Relaxed structures: Ba2Sr3In5Sn

One point defect at a time was put into Ba2Sr3In5Sn: Sr vacancy (5-fold site); In-on-Sr antisite (5-fold site). The perfect cell has 33 atoms. Its lattice was held, and the atoms relaxed.

A neutral Sr vacancy (5-fold site) in Ba2Sr3In5Sn (P-6m2), 33-atom cell, relaxed in r2SCAN:
{"group": "P-62m", "cell": {"a": 10.732, "c": 11.291}, "sites": [["Ba", "6i", 0, 0.6863, 0.1803], ["In", "2e", 0, 0, 0.2886], ["In", "3g", 0, 0.8289, 0.5], ["In", "4h", "1/3", "2/3", 0.2938], ["In", "6k", 0.1607, 0.6704, 0.5], ["Sn", "3f", 0, 0.3567, 0], ["Sr", "2c", "1/3", "2/3", 0], ["Sr", "6i", 0, 0.3432, 0.3237]]}

A neutral Sr vacancy (5-fold site) in Ba2Sr3In5Sn (P-6m2), 33-atom cell, relaxed in PBEsol:
{"group": "P-62m", "cell": {"a": 10.598, "c": 11.137}, "sites": [["Ba", "6i", 0, 0.3167, 0.1822], ["In", "2e", 0, 0, 0.2826], ["In", "3g", 0, 0.1702, 0.5], ["In", "4h", "1/3", "2/3", 0.2911], ["In", "6k", 0.1607, 0.4904, 0.5], ["Sn", "3f", 0, 0.6458, 0], ["Sr", "2c", "1/3", "2/3", 0], ["Sr", "6i", 0, 0.6581, 0.3241]]}

A neutral In-on-Sr antisite (5-fold site) in Ba2Sr3In5Sn (P-6m2), 33-atom cell, relaxed in r2SCAN:
{"group": "P-62m", "cell": {"a": 10.732, "c": 11.291}, "sites": [["Ba", "6i", 0, 0.6913, 0.1866], ["In", "1a", 0, 0, 0], ["In", "2e", 0, 0, 0.2945], ["In", "3g", 0, 0.8256, 0.5], ["In", "4h", "1/3", "2/3", 0.2927], ["In", "6k", 0.1609, 0.6689, 0.5], ["Sn", "3f", 0, 0.31, 0], ["Sr", "2c", "1/3", "2/3", 0], ["Sr", "6i", 0, 0.3438, 0.3254]]}

A neutral In-on-Sr antisite (5-fold site) in Ba2Sr3In5Sn (P-6m2), 33-atom cell, relaxed in PBEsol:
{"group": "P-62m", "cell": {"a": 10.598, "c": 11.137}, "sites": [["Ba", "6i", 0, 0.3114, 0.1872], ["In", "1a", 0, 0, 0], ["In", "2e", 0, 0, 0.2891], ["In", "3g", 0, 0.1732, 0.5], ["In", "4h", "1/3", "2/3", 0.2902], ["In", "6k", 0.161, 0.4922, 0.5], ["Sn", "3f", 0, 0.6932, 0], ["Sr", "2c", "1/3", "2/3", 0], ["Sr", "6i", 0, 0.6577, 0.3253]]}
